Fe3Al2B (P4332)

The starting structure is that of Li2Pd3B (P4332), with Pd replaced by Fe, and Li replaced by Al.

VASP relaxed the atoms and the lattice in PBE, with PBE PAW potentials (B, Al, Fe_pv), a 520 eV cutoff, Gaussian smearing of 0.1 eV and 4×4×4 k-points along the computed cell's own vectors. The spins are collinear and spin–orbit coupling is left out, so no moment has an orbital part. An atom's moment is the part within a sphere round it, so the atoms' moments needn't add up to the cell's. In a test, such moments on V to Ni lay typically 0.2 to 0.4 μB from measured ordered moments. In a test, a search of spin orders like the one below ended with antiparallel spins for three in four known antiferromagnets, and with parallel ones for seven in eight ferromagnets.

Computing times, on virtual CPUs of a shared Intel Xeon server
Method | k-points | Work | Runs | Total CPU time
PBE (VASP) | 4×4×4 | 1 cell of 24 atoms, relaxed | 6 | 8.7 h
A total includes any relaxation, mostly from another method's geometry, and further runs for band edges, spin states, other properties or references, whose cells and meshes can differ.

The PBE formation energy is against the pure elements, each relaxed by the same method, and has no fitted corrections. In a test on known compounds, such values lay typically 0.05 eV per atom from measured enthalpies, and over 0.18 in one case of ten. It doesn't show whether the crystal is stable against other compounds.

The crystal is cubic (P4332). Its 24-atom cell in extended XYZ format, in Å:
24
Lattice="6.4384 0 0 0 6.4384 0 0 0 6.4384" pbc="T T T"
B 4.024 2.414 5.634
B 5.634 4.024 2.414
B 2.414 5.634 4.024
B 0.805 0.805 0.805
Al 4.545 1.326 1.893
Al 3.503 6.155 0.284
Al 6.155 0.284 3.503
Al 2.936 2.936 2.936
Al 1.893 4.545 1.326
Al 0.284 3.503 6.155
Al 5.112 5.112 5.112
Al 1.326 1.893 4.545
Fe 6.007 5.634 1.178
Fe 4.024 5.26 2.788
Fe 2.414 2.041 0.431
Fe 5.634 1.178 6.007
Fe 0.431 2.414 2.041
Fe 3.65 0.805 4.398
Fe 0.805 4.398 3.65
Fe 5.26 2.788 4.024
Fe 2.041 0.431 2.414
Fe 1.178 6.007 5.634
Fe 4.398 3.65 0.805
Fe 2.788 4.024 5.26

Spin moments in μB, in the same order of atoms:
PBE: −0.08 −0.08 −0.08 −0.08 −0.04 −0.04 −0.04 −0.04 −0.04 −0.04 −0.04 −0.04 1.73 1.73 1.73 1.73 1.73 1.73 1.73 1.73 1.73 1.73 1.73 1.73

Property | Method and value
Net spin moment of the 24-atom cell | PBE gives 19.38 μB
Formation energy | PBE gives −0.243 eV/atom
Volume | PBE gives 11.12 Å³ per atom

In PBE the state given has parallel spins, and no gap or one of under 0.1 eV. Its spins started with sizes of 3 μB on Fe. The crystal was first relaxed from a start with parallel spins, and two other patterns of signs were then tried at that geometry. The first state is the one given. The nearest other had antiparallel spins that cancel, and lay 109 meV per atom of Fe above it. An order that wasn't tried may lie lower. The relaxation kept the symmetry of the atoms and their starting spins. Any distortions of under 0.02 Å were then averaged out.